Computed properties of BAl4P4As (R3m)

This crystal was modelled from GaAl4P4Sb (R3m; itself made from AlP by substitution) by replacing Sb by As, then replacing Ga by B.

We optimised the atoms and lattice with plane-wave HSE06 in VASP, keeping the symmetry. For comparison we relaxed it with r2SCAN (VASP) and the machine-learned potential PET-OMat-S.

Computing times, on virtual CPUs of a shared Intel Xeon server
Method | k-points | One run
HSE06 (VASP) | 4×4×4 | 5.3 min on 12 CPUs
r2SCAN (VASP) | 8×8×8 | 6.1 min on 2 CPUs
MS2 (VASP) | 8×8×8 | 13 min on 1 CPU
PET-OMat-S | n/a | under 1 s on 1 CPU
One run is the wall time to compute the 10-atom cell from scratch, at fixed geometry with those k-points, plus any analysis of its bands, orbitals and charges, which differs between methods. Semilocal runs correct the energies, forces and stresses of HSE06 (VASP) for a coarse k-mesh, and a single run's time leaves them out.

The formation energy's elemental references include orthorhombic P. The HSE06 k-mesh is coarse, which can put its gap about 0.05 eV off.

Property | HSE06 | r2SCAN | PET-OMat-S
Band gap (eV) | 1.51 | 1.01 | n/a
Formation energy (eV/atom) | −0.464 | −0.481 | −0.373
Volume per atom (Å³) | 19.17 | 19.25 | 19.57
Bulk modulus (GPa) | n/a | n/a | 85
Harmonic-mean electron mass (m_e) | n/a | 0.203 | n/a
Harmonic-mean hole mass (m_e) | n/a | 0.35 | n/a

In HSE06 the gap is direct; the valence edge is mainly As p; the conduction edge is mainly B s and P s.

At 0 K, PET-OMat-S finds no imaginary vibration in a supercell of 40 atoms.

The crystal is trigonal (R3m). Its primitive cell in extended XYZ format, in Å:
10
Lattice="0 -3.7704 0 0 -1.8852 -3.2653 15.5716 1.8852 -1.0884" pbc="T T T"
Al 15.554 -1.885 -1.088
Al 3.369 -3.77 -2.177
Al 9.157 -1.885 -3.265
Al 12.356 0 -2.177
P 4.216 -1.885 -1.088
P 6.789 -1.885 -3.265
P 9.997 0 -2.177
P 13.199 -1.885 -1.088
B 6.182 -1.885 -1.088
As 0.934 -3.77 -2.177

B has 4 P at 1.97 to 2.26 Å.